Relaxed structures: Sn6STe5

Biaxial strain was applied to Sn6STe5 in the (10-10) plane. Positive strain is tensile. Indices refer to the conventional cell of the ordered crystal (P-3m1). On the cubic axes of the simpler crystal in which S and Te aren't told apart, (10-10) is of the type {211}. The atoms and the rest of the lattice relaxed, so that the only stress is the imposed one.

Sn6STe5 (P-3m1), relaxed in LDA (VASP):
{"group": "P-3m1", "cell": {"a": 4.354, "c": 21.273}, "sites": [["S", "1b", 0, 0, 0.5], ["Sn", "2c", 0, 0, 0.2593], ["Sn", "2d", "1/3", "2/3", 0.4325], ["Sn", "2d", "1/3", "2/3", 0.9136], ["Te", "1a", 0, 0, 0], ["Te", "2d", "1/3", "2/3", 0.1727], ["Te", "2d", "1/3", "2/3", 0.6541]]}

Sn6STe5 (P-3m1), relaxed in N12 (VASP):
{"group": "P-3m1", "cell": {"a": 4.401, "c": 21.504}, "sites": [["S", "1b", 0, 0, 0.5], ["Sn", "2c", 0, 0, 0.2588], ["Sn", "2d", "1/3", "2/3", 0.4318], ["Sn", "2d", "1/3", "2/3", 0.9138], ["Te", "1a", 0, 0, 0], ["Te", "2d", "1/3", "2/3", 0.1724], ["Te", "2d", "1/3", "2/3", 0.6547]]}

Sn6STe5 (P-3m1), relaxed in r2SCAN+SOC (our DFT code):
{"group": "P-3m1", "cell": {"a": 4.438, "c": 21.709}, "sites": [["S", "1b", 0, 0, 0.5], ["Sn", "2c", 0, 0, 0.2587], ["Sn", "2d", "1/3", "2/3", 0.4313], ["Sn", "2d", "1/3", "2/3", 0.9138], ["Te", "1a", 0, 0, 0], ["Te", "2d", "1/3", "2/3", 0.1723], ["Te", "2d", "1/3", "2/3", 0.6551]]}

Sn6STe5 (P-3m1), relaxed in HSE06 (our DFT code):
{"group": "P-3m1", "cell": {"a": 4.44, "c": 21.589}, "sites": [["S", "1b", 0, 0, 0.5], ["Sn", "2c", 0, 0, 0.2584], ["Sn", "2d", "1/3", "2/3", 0.431], ["Sn", "2d", "1/3", "2/3", 0.9139], ["Te", "1a", 0, 0, 0], ["Te", "2d", "1/3", "2/3", 0.172], ["Te", "2d", "1/3", "2/3", 0.6557]]}

Sn6STe5 (P-3m1), relaxed in B3LYP (our DFT code):
{"group": "P-3m1", "cell": {"a": 4.542, "c": 22.234}, "sites": [["S", "1b", 0, 0, 0.5], ["Sn", "2c", 0, 0, 0.2575], ["Sn", "2d", "1/3", "2/3", 0.4297], ["Sn", "2d", "1/3", "2/3", 0.9142], ["Te", "1a", 0, 0, 0], ["Te", "2d", "1/3", "2/3", 0.1715], ["Te", "2d", "1/3", "2/3", 0.6566]]}

Sn6STe5 (P-3m1), -1.5% biaxial strain in the (10-10) plane, relaxed in r2SCAN (our DFT code):
{"group": "C2/m", "cell": {"a": 7.792, "b": 4.374, "c": 21.392, "beta": 90.64}, "sites": [["S", "2c", 0, 0, 0.5], ["Sn", "4i", 0.0031, 0, 0.7412], ["Sn", "4i", 0.1622, 0.5, 0.4315], ["Sn", "4i", 0.1676, 0.5, 0.9138], ["Te", "2a", 0, 0, 0], ["Te", "4i", 0.1657, 0.5, 0.1724], ["Te", "4i", 0.1684, 0.5, 0.6549]]}

Sn6STe5 (P-3m1), -1.5% biaxial strain in the (10-10) plane, relaxed in PBEsol (our DFT code):
{"group": "C2/m", "cell": {"a": 7.701, "b": 4.316, "c": 21.097, "beta": 90.78}, "sites": [["S", "2c", 0, 0, 0.5], ["Sn", "4i", 0.0015, 0, 0.7407], ["Sn", "4i", 0.1646, 0.5, 0.4327], ["Sn", "4i", 0.1671, 0.5, 0.9136], ["Te", "2a", 0, 0, 0], ["Te", "4i", 0.1661, 0.5, 0.1727], ["Te", "4i", 0.1676, 0.5, 0.654]]}

Sn6STe5 (P-3m1), -1.5% biaxial strain in the (10-10) plane, relaxed in r2SCAN+SOC (our DFT code):
{"group": "C2/m", "cell": {"a": 7.792, "b": 4.371, "c": 21.384, "beta": 90.66}, "sites": [["S", "2c", 0, 0, 0.5], ["Sn", "4i", 0.0039, 0, 0.7411], ["Sn", "4i", 0.1613, 0.5, 0.4317], ["Sn", "4i", 0.168, 0.5, 0.9137], ["Te", "2a", 0, 0, 0], ["Te", "4i", 0.1656, 0.5, 0.1724], ["Te", "4i", 0.1686, 0.5, 0.6548]]}

Sn6STe5 (P-3m1), -1.5% biaxial strain in the (10-10) plane, relaxed in B3LYP (our DFT code) (doubtful: the cells may differ in a second way, such as a distortion that only some of them made, so their differences needn't come from the stated change):
{"group": "C2/m", "cell": {"a": 8.074, "b": 4.475, "c": 21.89, "beta": 90.46}, "sites": [["S", "2c", 0, 0, 0.5], ["Sn", "4i", 0.0352, 0, 0.743], ["Sn", "4i", 0.1328, 0.5, 0.4294], ["Sn", "4i", 0.1825, 0.5, 0.9145], ["Te", "2a", 0, 0, 0], ["Te", "4i", 0.1617, 0.5, 0.171], ["Te", "4i", 0.1736, 0.5, 0.6568]]}

Sn6STe5 (P-3m1), -3% biaxial strain in the (10-10) plane, relaxed in r2SCAN (our DFT code):
{"group": "C2/m", "cell": {"a": 7.924, "b": 4.308, "c": 21.067, "beta": 91.59}, "sites": [["S", "2c", 0, 0, 0.5], ["Sn", "4i", 0.0071, 0, 0.7411], ["Sn", "4i", 0.1575, 0.5, 0.4319], ["Sn", "4i", 0.169, 0.5, 0.9137], ["Te", "2a", 0, 0, 0], ["Te", "4i", 0.1647, 0.5, 0.1725], ["Te", "4i", 0.1699, 0.5, 0.6546]]}

Sn6STe5 (P-3m1), -3% biaxial strain in the (10-10) plane, relaxed in PBEsol (our DFT code):
{"group": "C2/m", "cell": {"a": 7.836, "b": 4.251, "c": 20.778, "beta": 91.81}, "sites": [["S", "2c", 0, 0, 0.5], ["Sn", "4i", 0.0029, 0, 0.7404], ["Sn", "4i", 0.1633, 0.5, 0.4332], ["Sn", "4i", 0.1674, 0.5, 0.9135], ["Te", "2a", 0, 0, 0], ["Te", "4i", 0.1657, 0.5, 0.1729], ["Te", "4i", 0.1682, 0.5, 0.6537]]}

Sn6STe5 (P-3m1), -3% biaxial strain in the (10-10) plane, relaxed in r2SCAN+SOC (our DFT code):
{"group": "C2/m", "cell": {"a": 7.925, "b": 4.305, "c": 21.059, "beta": 91.59}, "sites": [["S", "2c", 0, 0, 0.5], ["Sn", "4i", 0.0077, 0, 0.7411], ["Sn", "4i", 0.157, 0.5, 0.432], ["Sn", "4i", 0.1692, 0.5, 0.9137], ["Te", "2a", 0, 0, 0], ["Te", "4i", 0.1646, 0.5, 0.1725], ["Te", "4i", 0.17, 0.5, 0.6545]]}

Sn6STe5 (P-3m1), -3% biaxial strain in the (10-10) plane, relaxed in HSE06 (our DFT code):
{"group": "C2/m", "cell": {"a": 7.872, "b": 4.307, "c": 20.95, "beta": 91.29}, "sites": [["S", "2c", 0, 0, 0.5], ["Sn", "4i", 0.0068, 0, 0.7411], ["Sn", "4i", 0.1577, 0.5, 0.432], ["Sn", "4i", 0.169, 0.5, 0.9137], ["Te", "2a", 0, 0, 0], ["Te", "4i", 0.1649, 0.5, 0.1724], ["Te", "4i", 0.1697, 0.5, 0.6547]]}

Sn6STe5 (P-3m1), -4.5% biaxial strain in the (10-10) plane, relaxed in r2SCAN (our DFT code):
{"group": "C2/m", "cell": {"a": 8.033, "b": 4.241, "c": 20.744, "beta": 92.31}, "sites": [["S", "2c", 0, 0, 0.5], ["Sn", "4i", 0.0105, 0, 0.741], ["Sn", "4i", 0.1533, 0.5, 0.4322], ["Sn", "4i", 0.1702, 0.5, 0.9137], ["Te", "2a", 0, 0, 0], ["Te", "4i", 0.1638, 0.5, 0.1726], ["Te", "4i", 0.1713, 0.5, 0.6543]]}

Sn6STe5 (P-3m1), -4.5% biaxial strain in the (10-10) plane, relaxed in PBEsol (our DFT code):
{"group": "C2/m", "cell": {"a": 7.951, "b": 4.185, "c": 20.459, "beta": 92.55}, "sites": [["S", "2c", 0, 0, 0.5], ["Sn", "4i", 0.0045, 0, 0.74], ["Sn", "4i", 0.1611, 0.5, 0.4339], ["Sn", "4i", 0.1679, 0.5, 0.9133], ["Te", "2a", 0, 0, 0], ["Te", "4i", 0.1651, 0.5, 0.1732], ["Te", "4i", 0.1695, 0.5, 0.6532]]}

Sn6STe5 (P-3m1), -4.5% biaxial strain in the (10-10) plane, relaxed in LDA (VASP):
{"group": "C2/m", "cell": {"a": 7.927, "b": 4.158, "c": 20.318, "beta": 92.66}, "sites": [["S", "2c", 0, 0, 0.5], ["Sn", "4i", 0.0036, 0, 0.7395], ["Sn", "4i", 0.1617, 0.5, 0.4342], ["Sn", "4i", 0.1678, 0.5, 0.9132], ["Te", "2a", 0, 0, 0], ["Te", "4i", 0.1652, 0.5, 0.1734], ["Te", "4i", 0.1696, 0.5, 0.653]]}

Sn6STe5 (P-3m1), -4.5% biaxial strain in the (10-10) plane, relaxed in N12 (VASP):
{"group": "C2/m", "cell": {"a": 7.973, "b": 4.202, "c": 20.544, "beta": 92.48}, "sites": [["S", "2c", 0, 0, 0.5], ["Sn", "4i", 0.0079, 0, 0.7399], ["Sn", "4i", 0.1577, 0.5, 0.4341], ["Sn", "4i", 0.169, 0.5, 0.9133], ["Te", "2a", 0, 0, 0], ["Te", "4i", 0.1648, 0.5, 0.1733], ["Te", "4i", 0.1695, 0.5, 0.6528]]}

Sn6STe5 (P-3m1), -4.5% biaxial strain in the (10-10) plane, relaxed in r2SCAN+SOC (our DFT code):
{"group": "C2/m", "cell": {"a": 8.037, "b": 4.238, "c": 20.736, "beta": 92.32}, "sites": [["S", "2c", 0, 0, 0.5], ["Sn", "4i", 0.0112, 0, 0.741], ["Sn", "4i", 0.1528, 0.5, 0.4323], ["Sn", "4i", 0.1704, 0.5, 0.9137], ["Te", "2a", 0, 0, 0], ["Te", "4i", 0.1637, 0.5, 0.1726], ["Te", "4i", 0.1714, 0.5, 0.6542]]}

Sn6STe5 (P-3m1), -4.5% biaxial strain in the (10-10) plane, relaxed in HSE06 (our DFT code):
{"group": "C2/m", "cell": {"a": 7.995, "b": 4.24, "c": 20.627, "beta": 92.02}, "sites": [["S", "2c", 0, 0, 0.5], ["Sn", "4i", 0.0092, 0, 0.7408], ["Sn", "4i", 0.1545, 0.5, 0.4325], ["Sn", "4i", 0.1699, 0.5, 0.9136], ["Te", "2a", 0, 0, 0], ["Te", "4i", 0.1642, 0.5, 0.1727], ["Te", "4i", 0.171, 0.5, 0.6543]]}

Sn6STe5 (P-3m1), -4.5% biaxial strain in the (10-10) plane, other dimensions held, relaxed in r2SCAN (our DFT code):
{"group": "C2/m", "cell": {"a": 7.692, "b": 4.241, "c": 20.74, "beta": 90.0}, "sites": [["S", "2c", 0, 0, 0.5], ["Sn", "4i", 0.0033, 0, 0.7406], ["Sn", "4i", 0.1621, 0.5, 0.4327], ["Sn", "4i", 0.1676, 0.5, 0.9135], ["Te", "2a", 0, 0, 0], ["Te", "4i", 0.1652, 0.5, 0.1728], ["Te", "4i", 0.1691, 0.5, 0.654]]}

Sn6STe5 (P-3m1), -4.5% biaxial strain in the (10-10) plane, other dimensions held, relaxed in PBEsol (our DFT code):
{"group": "C2/m", "cell": {"a": 7.59, "b": 4.185, "c": 20.454, "beta": 90.0}, "sites": [["S", "2c", 0, 0, 0.5], ["Sn", "4i", 0.0019, 0, 0.7399], ["Sn", "4i", 0.1642, 0.5, 0.434], ["Sn", "4i", 0.1672, 0.5, 0.9133], ["Te", "2a", 0, 0, 0], ["Te", "4i", 0.1657, 0.5, 0.1733], ["Te", "4i", 0.1684, 0.5, 0.653]]}

Sn6STe5 (P-3m1), -4.5% biaxial strain in the (10-10) plane, other dimensions held, relaxed in r2SCAN+SOC (our DFT code):
{"group": "C2/m", "cell": {"a": 7.686, "b": 4.238, "c": 20.732, "beta": 90.0}, "sites": [["S", "2c", 0, 0, 0.5], ["Sn", "4i", 0.0034, 0, 0.7405], ["Sn", "4i", 0.1619, 0.5, 0.4327], ["Sn", "4i", 0.1677, 0.5, 0.9135], ["Te", "2a", 0, 0, 0], ["Te", "4i", 0.1653, 0.5, 0.1728], ["Te", "4i", 0.1691, 0.5, 0.6539]]}

Sn6STe5 (P-3m1), -4.5% biaxial strain in the (10-10) plane, other dimensions held, relaxed in HSE06 (our DFT code):
{"group": "C2/m", "cell": {"a": 7.69, "b": 4.24, "c": 20.626, "beta": 90.0}, "sites": [["S", "2c", 0, 0, 0.5], ["Sn", "4i", 0.0036, 0, 0.7404], ["Sn", "4i", 0.1616, 0.5, 0.4328], ["Sn", "4i", 0.1678, 0.5, 0.9135], ["Te", "2a", 0, 0, 0], ["Te", "4i", 0.1652, 0.5, 0.1726], ["Te", "4i", 0.1693, 0.5, 0.6543]]}
